Relaxed structures: PtGaSi

In PtGaSi, every Ga atom was replaced by Al, Zn or In. Each began in the structure of PtGaSi, and the atoms and the lattice relaxed within its symmetry.

PtGaSi (F-43m), relaxed in SG4 (VASP):
{"group": "F-43m", "cell": {"a": 5.826}, "sites": [["Ga", "4c", 0.25, 0.25, 0.25], ["Pt", "4a", 0, 0, 0], ["Si", "4d", 0.25, 0.25, 0.75]]}

PtGaSi (F-43m), relaxed in LDA (Quantum ESPRESSO):
{"group": "F-43m", "cell": {"a": 5.794}, "sites": [["Ga", "4c", 0.25, 0.25, 0.25], ["Pt", "4a", 0, 0, 0], ["Si", "4d", 0.25, 0.25, 0.75]]}

PtGaSi (F-43m), relaxed in r2SCAN+rVV10 (our DFT code):
{"group": "F-43m", "cell": {"a": 5.83}, "sites": [["Ga", "4c", 0.25, 0.25, 0.25], ["Pt", "4a", 0, 0, 0], ["Si", "4d", 0.25, 0.25, 0.75]]}

PtGaSi (F-43m), relaxed in vdW-DF-cx (SIESTA):
{"group": "F-43m", "cell": {"a": 5.88}, "sites": [["Ga", "4c", 0.25, 0.25, 0.25], ["Pt", "4a", 0, 0, 0], ["Si", "4d", 0.25, 0.25, 0.75]]}

PtAlSi (F-43m), relaxed in PBEsol (our DFT code):
{"group": "F-43m", "cell": {"a": 5.792}, "sites": [["Al", "4c", 0.25, 0.25, 0.25], ["Pt", "4a", 0, 0, 0], ["Si", "4d", 0.25, 0.25, 0.75]]}

PtAlSi (F-43m), relaxed in SG4 (VASP):
{"group": "F-43m", "cell": {"a": 5.783}, "sites": [["Al", "4c", 0.25, 0.25, 0.25], ["Pt", "4a", 0, 0, 0], ["Si", "4d", 0.25, 0.25, 0.75]]}

PtAlSi (F-43m), relaxed in LDA (Quantum ESPRESSO):
{"group": "F-43m", "cell": {"a": 5.756}, "sites": [["Al", "4c", 0.25, 0.25, 0.25], ["Pt", "4a", 0, 0, 0], ["Si", "4d", 0.25, 0.25, 0.75]]}

PtAlSi (F-43m), relaxed in r2SCAN+rVV10 (our DFT code):
{"group": "F-43m", "cell": {"a": 5.787}, "sites": [["Al", "4c", 0.25, 0.25, 0.25], ["Pt", "4a", 0, 0, 0], ["Si", "4d", 0.25, 0.25, 0.75]]}

PtAlSi (F-43m), relaxed in vdW-DF-cx (SIESTA):
{"group": "F-43m", "cell": {"a": 5.824}, "sites": [["Al", "4c", 0.25, 0.25, 0.25], ["Pt", "4a", 0, 0, 0], ["Si", "4d", 0.25, 0.25, 0.75]]}

PtZnSi (F-43m), relaxed in PBEsol (our DFT code):
{"group": "F-43m", "cell": {"a": 5.786}, "sites": [["Pt", "4a", 0, 0, 0], ["Si", "4d", 0.25, 0.25, 0.75], ["Zn", "4c", 0.25, 0.25, 0.25]]}

PtZnSi (F-43m), relaxed in SG4 (VASP):
{"group": "F-43m", "cell": {"a": 5.782}, "sites": [["Pt", "4a", 0, 0, 0], ["Si", "4d", 0.25, 0.25, 0.75], ["Zn", "4c", 0.25, 0.25, 0.25]]}

PtZnSi (F-43m), relaxed in LDA (Quantum ESPRESSO):
{"group": "F-43m", "cell": {"a": 5.739}, "sites": [["Pt", "4a", 0, 0, 0], ["Si", "4d", 0.25, 0.25, 0.75], ["Zn", "4c", 0.25, 0.25, 0.25]]}

PtZnSi (F-43m), relaxed in r2SCAN+rVV10 (our DFT code):
{"group": "F-43m", "cell": {"a": 5.787}, "sites": [["Pt", "4a", 0, 0, 0], ["Si", "4d", 0.25, 0.25, 0.75], ["Zn", "4c", 0.25, 0.25, 0.25]]}

PtZnSi (F-43m), relaxed in vdW-DF-cx (SIESTA):
{"group": "F-43m", "cell": {"a": 5.811}, "sites": [["Pt", "4a", 0, 0, 0], ["Si", "4d", 0.25, 0.25, 0.75], ["Zn", "4c", 0.25, 0.25, 0.25]]}

PtInSi (F-43m), unstable to distortion according to a learned potential, relaxed in PBEsol (our DFT code):
{"group": "F-43m", "cell": {"a": 6.105}, "sites": [["In", "4c", 0.25, 0.25, 0.25], ["Pt", "4a", 0, 0, 0], ["Si", "4d", 0.25, 0.25, 0.75]]}

PtInSi (F-43m), unstable to distortion according to a learned potential, relaxed in SG4 (VASP):
{"group": "F-43m", "cell": {"a": 6.095}, "sites": [["In", "4c", 0.25, 0.25, 0.25], ["Pt", "4a", 0, 0, 0], ["Si", "4d", 0.25, 0.25, 0.75]]}

PtInSi (F-43m), unstable to distortion according to a learned potential, relaxed in LDA (Quantum ESPRESSO):
{"group": "F-43m", "cell": {"a": 6.055}, "sites": [["In", "4c", 0.25, 0.25, 0.25], ["Pt", "4a", 0, 0, 0], ["Si", "4d", 0.25, 0.25, 0.75]]}

PtInSi (F-43m), unstable to distortion according to a learned potential, relaxed in r2SCAN+rVV10 (our DFT code):
{"group": "F-43m", "cell": {"a": 6.106}, "sites": [["In", "4c", 0.25, 0.25, 0.25], ["Pt", "4a", 0, 0, 0], ["Si", "4d", 0.25, 0.25, 0.75]]}

PtInSi (F-43m), unstable to distortion according to a learned potential, relaxed in vdW-DF-cx (SIESTA):
{"group": "F-43m", "cell": {"a": 6.152}, "sites": [["In", "4c", 0.25, 0.25, 0.25], ["Pt", "4a", 0, 0, 0], ["Si", "4d", 0.25, 0.25, 0.75]]}

PtAlSi (F-43m), held on the lattice of PtGaSi, relaxed in r2SCAN (our DFT code):
{"group": "F-43m", "cell": {"a": 5.846}, "sites": [["Al", "4c", 0.25, 0.25, 0.25], ["Pt", "4a", 0, 0, 0], ["Si", "4d", 0.25, 0.25, 0.75]]}

PtAlSi (F-43m), held on the lattice of PtGaSi, relaxed in PBEsol (our DFT code):
{"group": "F-43m", "cell": {"a": 5.836}, "sites": [["Al", "4c", 0.25, 0.25, 0.25], ["Pt", "4a", 0, 0, 0], ["Si", "4d", 0.25, 0.25, 0.75]]}

PtAlSi (F-43m), held on the lattice of PtGaSi, relaxed in SG4 (VASP):
{"group": "F-43m", "cell": {"a": 5.826}, "sites": [["Al", "4c", 0.25, 0.25, 0.25], ["Pt", "4a", 0, 0, 0], ["Si", "4d", 0.25, 0.25, 0.75]]}

PtAlSi (F-43m), held on the lattice of PtGaSi, relaxed in LDA (Quantum ESPRESSO):
{"group": "F-43m", "cell": {"a": 5.794}, "sites": [["Al", "4c", 0.25, 0.25, 0.25], ["Pt", "4a", 0, 0, 0], ["Si", "4d", 0.25, 0.25, 0.75]]}

PtAlSi (F-43m), held on the lattice of PtGaSi, relaxed in r2SCAN+rVV10 (our DFT code):
{"group": "F-43m", "cell": {"a": 5.83}, "sites": [["Al", "4c", 0.25, 0.25, 0.25], ["Pt", "4a", 0, 0, 0], ["Si", "4d", 0.25, 0.25, 0.75]]}

PtAlSi (F-43m), held on the lattice of PtGaSi, relaxed in vdW-DF-cx (SIESTA):
{"group": "F-43m", "cell": {"a": 5.88}, "sites": [["Al", "4c", 0.25, 0.25, 0.25], ["Pt", "4a", 0, 0, 0], ["Si", "4d", 0.25, 0.25, 0.75]]}
